Relaxed structures: Ta2CS2

One point defect at a time was put into a sheet of Ta2CS2: C vacancy; S vacancy. The perfect cell has 35 atoms. Its lattice was held, and the atoms relaxed.

A sheet of Ta2CS2, relaxed in r2SCAN:
35
Lattice="8.2104 -2.8442 0 -1.6421 8.5325 0 0 0 18.651" pbc="T T F"
S 6.568 -1.896 6.541
S 1.642 0.948 6.541
S 4.926 0.948 6.541
S 0 3.792 6.541
S 3.284 3.792 6.541
S 6.568 3.792 6.541
S 1.642 6.636 6.541
Ta 4.926 -0.948 8.145
Ta 0 1.896 8.145
Ta 3.284 1.896 8.145
Ta 6.568 1.896 8.145
Ta 1.642 4.74 8.145
Ta 4.926 4.74 8.145
Ta 0 7.584 8.145
C 0 0 9.326
C 3.284 0 9.326
C 6.568 0 9.326
C 1.642 2.844 9.326
C 4.926 2.844 9.326
C 0 5.688 9.326
C 3.284 5.688 9.326
Ta 6.568 -1.896 10.506
Ta 1.642 0.948 10.506
Ta 4.926 0.948 10.506
Ta 0 3.792 10.506
Ta 3.284 3.792 10.506
Ta 6.568 3.792 10.506
Ta 1.642 6.636 10.506
S 4.926 -0.948 12.11
S 0 1.896 12.11
S 3.284 1.896 12.11
S 6.568 1.896 12.11
S 1.642 4.74 12.11
S 4.926 4.74 12.11
S 0 7.584 12.11

A sheet of Ta2CS2, relaxed in PBEsol:
35
Lattice="8.1146 -2.811 0 -1.6229 8.433 0 0 0 18.651" pbc="T T F"
S 6.492 -1.874 6.524
S 1.623 0.937 6.524
S 4.869 0.937 6.524
S 0 3.748 6.524
S 3.246 3.748 6.524
S 6.492 3.748 6.524
S 1.623 6.559 6.524
Ta 4.869 -0.937 8.146
Ta 0 1.874 8.146
Ta 3.246 1.874 8.146
Ta 6.492 1.874 8.146
Ta 1.623 4.685 8.146
Ta 4.869 4.685 8.146
Ta 0 7.496 8.146
C 0 0 9.326
C 3.246 0 9.326
C 6.492 0 9.326
C 1.623 2.811 9.326
C 4.869 2.811 9.326
C 0 5.622 9.326
C 3.246 5.622 9.326
Ta 6.492 -1.874 10.505
Ta 1.623 0.937 10.505
Ta 4.869 0.937 10.505
Ta 0 3.748 10.505
Ta 3.246 3.748 10.505
Ta 6.492 3.748 10.505
Ta 1.623 6.559 10.505
S 4.869 -0.937 12.127
S 0 1.874 12.127
S 3.246 1.874 12.127
S 6.492 1.874 12.127
S 1.623 4.685 12.127
S 4.869 4.685 12.127
S 0 7.496 12.127

A sheet of Ta2CS2, relaxed in r2SCAN+SOC:
35
Lattice="8.2077 -2.8432 0 -1.6415 8.5297 0 0 0 18.651" pbc="T T F"
S 6.566 -1.895 6.542
S 1.642 0.948 6.542
S 4.925 0.948 6.542
S 0 3.791 6.542
S 3.283 3.791 6.542
S 6.566 3.791 6.542
S 1.642 6.634 6.542
Ta 4.925 -0.948 8.147
Ta 0 1.895 8.147
Ta 3.283 1.895 8.147
Ta 6.566 1.895 8.147
Ta 1.642 4.739 8.147
Ta 4.925 4.739 8.147
Ta 0 7.582 8.147
C 0 0 9.326
C 3.283 0 9.326
C 6.566 0 9.326
C 1.642 2.843 9.326
C 4.925 2.843 9.326
C 0 5.686 9.326
C 3.283 5.686 9.326
Ta 6.566 -1.895 10.504
Ta 1.642 0.948 10.504
Ta 4.925 0.948 10.504
Ta 0 3.791 10.504
Ta 3.283 3.791 10.504
Ta 6.566 3.791 10.504
Ta 1.642 6.634 10.504
S 4.925 -0.948 12.109
S 0 1.895 12.109
S 3.283 1.895 12.109
S 6.566 1.895 12.109
S 1.642 4.739 12.109
S 4.925 4.739 12.109
S 0 7.582 12.109

A neutral C vacancy in a sheet of Ta2CS2, 35-atom cell, relaxed in r2SCAN:
34
Lattice="8.2104 -2.8442 0 -1.6421 8.5325 0 0 0 18.651" pbc="T T F"
S 6.577 -1.91 6.541
S 1.626 0.948 6.541
S 4.926 0.948 6.544
S 6.576 3.806 6.541
S -0.005 3.789 6.553
S 3.289 3.79 6.553
S 1.642 6.642 6.553
Ta 4.939 -0.957 8.14
Ta -0.018 1.924 8.118
Ta 3.27 1.889 8.14
Ta 6.569 1.912 8.14
Ta 4.911 4.711 8.118
Ta 0.033 7.586 8.118
Ta 1.642 4.74 8.166
C 3.283 -0.007 9.322
C 6.575 0.002 9.322
C 1.647 2.839 9.329
C 4.921 2.849 9.322
C -0.007 5.686 9.329
C 3.286 5.695 9.329
Ta 6.535 -1.898 10.533
Ta 4.926 0.948 10.485
Ta 1.657 0.977 10.533
Ta -0.001 3.777 10.511
Ta 3.298 3.799 10.511
Ta 6.586 3.764 10.533
Ta 1.629 6.645 10.511
S 4.926 -0.953 12.098
S -0.008 1.882 12.11
S 3.279 1.899 12.098
S 6.573 1.899 12.098
S 1.642 4.74 12.107
S 4.942 4.741 12.11
S -0.008 7.598 12.11

A neutral C vacancy in a sheet of Ta2CS2, 35-atom cell, relaxed in PBEsol:
34
Lattice="8.1146 -2.811 0 -1.6229 8.433 0 0 0 18.651" pbc="T T F"
S 6.497 -1.885 6.522
S 1.611 0.938 6.522
S 4.869 0.937 6.531
S -0.003 3.739 6.538
S 3.255 3.75 6.538
S 6.499 3.758 6.522
S 1.617 6.566 6.538
Ta 4.882 -0.948 8.14
Ta -0.019 1.898 8.116
Ta 3.23 1.868 8.14
Ta 6.494 1.891 8.14
Ta 4.857 4.656 8.116
Ta 0.031 7.5 8.116
Ta 1.623 4.685 8.164
C 3.24 -0.005 9.321
C 6.499 -0.003 9.321
C 1.624 2.804 9.33
C 4.867 2.818 9.321
C -0.007 5.625 9.33
C 3.252 5.627 9.33
Ta 6.461 -1.878 10.535
Ta 4.869 0.937 10.487
Ta 1.635 0.966 10.535
Ta -0.003 3.731 10.511
Ta 6.511 3.724 10.535
Ta 3.262 3.754 10.511
Ta 1.609 6.57 10.511
S 4.875 -0.944 12.113
S -0.007 1.864 12.129
S 3.237 1.872 12.113
S 6.495 1.883 12.113
S 1.623 4.685 12.12
S 4.881 4.684 12.129
S -0.005 7.507 12.129

A neutral C vacancy in a sheet of Ta2CS2, 35-atom cell, relaxed in r2SCAN+SOC:
34
Lattice="8.2077 -2.8432 0 -1.6415 8.5297 0 0 0 18.651" pbc="T T F"
S 6.575 -1.909 6.542
S 1.625 0.947 6.542
S 4.925 0.948 6.544
S 6.573 3.805 6.542
S -0.005 3.789 6.553
S 3.287 3.788 6.553
S 1.642 6.639 6.553
Ta 4.936 -0.955 8.142
Ta -0.016 1.923 8.119
Ta 3.271 1.889 8.142
Ta 6.567 1.909 8.142
Ta 4.908 4.711 8.119
Ta 0.032 7.582 8.119
Ta 1.642 4.739 8.166
C 3.281 -0.007 9.322
C 6.573 0.002 9.322
C 1.647 2.838 9.329
C 4.919 2.848 9.322
C -0.007 5.684 9.329
C 3.285 5.694 9.329
Ta 6.534 -1.895 10.532
Ta 4.925 0.948 10.485
Ta 1.658 0.975 10.532
Ta -0.001 3.777 10.509
Ta 3.295 3.797 10.509
Ta 6.582 3.763 10.532
Ta 1.63 6.642 10.509
S 4.924 -0.953 12.098
S -0.007 1.881 12.109
S 3.279 1.898 12.098
S 6.571 1.898 12.098
S 1.642 4.739 12.107
S 4.941 4.74 12.109
S -0.009 7.595 12.109

A neutral S vacancy in a sheet of Ta2CS2, 35-atom cell, relaxed in r2SCAN:
34
Lattice="8.2104 -2.8442 0 -1.6421 8.5325 0 0 0 18.651" pbc="T T F"
S 4.924 0.952 6.527
S 3.289 3.792 6.527
S 6.566 3.789 6.527
S 1.642 6.636 6.535
S 6.56 -1.886 6.565
S 1.637 0.936 6.565
S 0.013 3.794 6.565
Ta 4.885 -0.907 8.145
Ta 3.298 1.912 8.129
Ta 6.547 1.9 8.129
Ta 4.933 4.72 8.129
Ta 1.698 4.756 8.145
Ta -0.014 7.528 8.145
Ta 0 1.896 8.165
C -0.001 0.009 9.325
C 3.247 0.021 9.333
C 6.577 -0.003 9.325
C 1.635 2.839 9.325
C 4.926 2.844 9.336
C 0.001 5.646 9.333
C 3.321 5.71 9.333
Ta 6.499 -1.956 10.466
Ta 1.729 0.918 10.466
Ta 4.934 0.943 10.507
Ta 3.276 3.788 10.507
Ta 6.569 3.801 10.507
Ta -0.017 3.882 10.466
Ta 1.642 6.636 10.513
S 4.978 -0.952 12.115
S 3.239 1.899 12.12
S 6.589 1.855 12.12
S 1.613 4.698 12.115
S 4.952 4.778 12.12
S -0.022 7.631 12.115

A neutral S vacancy in a sheet of Ta2CS2, 35-atom cell, relaxed in PBEsol:
34
Lattice="8.1146 -2.811 0 -1.6229 8.433 0 0 0 18.651" pbc="T T F"
S 6.483 -1.865 6.546
S 1.619 0.925 6.546
S 4.868 0.941 6.515
S 3.249 3.747 6.515
S 6.489 3.746 6.515
S 0.012 3.751 6.546
S 1.623 6.559 6.518
Ta 4.834 -0.904 8.141
Ta 3.257 1.886 8.13
Ta 6.476 1.877 8.13
Ta 1.669 4.699 8.141
Ta 4.874 4.67 8.13
Ta -0.011 7.449 8.141
Ta 0 1.874 8.164
C -0.001 0.007 9.325
C 3.214 0.018 9.332
C 6.498 -0.003 9.325
C 1.617 2.807 9.325
C 4.869 2.811 9.34
C 0 5.585 9.332
C 3.277 5.641 9.332
Ta 6.429 -1.926 10.471
Ta 1.699 0.909 10.471
Ta 4.879 0.929 10.511
Ta 3.234 3.744 10.511
Ta -0.014 3.828 10.471
Ta 6.494 3.761 10.511
Ta 1.623 6.559 10.514
S 4.918 -0.943 12.132
S 6.512 1.836 12.133
S 3.203 1.876 12.133
S 1.593 4.646 12.132
S 4.891 4.721 12.133
S -0.019 7.541 12.132

A neutral S vacancy in a sheet of Ta2CS2, 35-atom cell, relaxed in r2SCAN+SOC:
34
Lattice="8.2077 -2.8432 0 -1.6415 8.5297 0 0 0 18.651" pbc="T T F"
S 4.922 0.952 6.527
S 3.288 3.791 6.527
S 6.564 3.787 6.527
S 1.642 6.634 6.536
S 6.558 -1.886 6.566
S 1.637 0.936 6.566
S 0.013 3.793 6.566
Ta 4.883 -0.907 8.146
Ta 3.298 1.913 8.13
Ta 6.544 1.899 8.13
Ta 4.932 4.717 8.13
Ta 1.698 4.755 8.146
Ta -0.014 7.525 8.146
Ta 0 1.895 8.165
C -0.001 0.01 9.326
C 3.246 0.021 9.333
C 6.575 -0.004 9.326
C 1.634 2.837 9.326
C 4.925 2.843 9.336
C 0.001 5.644 9.333
C 3.319 5.708 9.333
Ta 6.497 -1.955 10.464
Ta 1.728 0.918 10.464
Ta 4.932 0.943 10.506
Ta 3.275 3.787 10.506
Ta 6.566 3.8 10.506
Ta -0.017 3.88 10.464
Ta 1.642 6.634 10.512
S 4.977 -0.952 12.115
S 3.237 1.898 12.12
S 6.587 1.854 12.12
S 1.612 4.696 12.115
S 4.95 4.777 12.12
S -0.022 7.629 12.115
